Relaxed structures: CaMg2Bi2

In CaMg2Bi2, every Bi atom was replaced by N or As. Each began in the structure of CaMg2Bi2, and the atoms and the lattice relaxed within its symmetry.

CaMg2Bi2 (P-3m1), relaxed in PBEsol+D3(BJ) (SIESTA):
{"group": "P-3m1", "cell": {"a": 4.695, "c": 7.441}, "sites": [["Bi", "2d", "1/3", "2/3", 0.2323], ["Ca", "1a", 0, 0, 0], ["Mg", "2d", "1/3", "2/3", 0.6292]]}

CaMg2N2 (P-3m1), relaxed in PBEsol (VASP):
{"group": "P-3m1", "cell": {"a": 3.528, "c": 6.043}, "sites": [["Ca", "1a", 0, 0, 0], ["Mg", "2d", "1/3", "2/3", 0.6415], ["N", "2d", "1/3", "2/3", 0.2649]]}

CaMg2As2 (P-3m1), relaxed in PBEsol+D3(BJ) (SIESTA):
{"group": "P-3m1", "cell": {"a": 4.307, "c": 6.909}, "sites": [["As", "2d", "1/3", "2/3", 0.2425], ["Ca", "1a", 0, 0, 0], ["Mg", "2d", "1/3", "2/3", 0.6353]]}
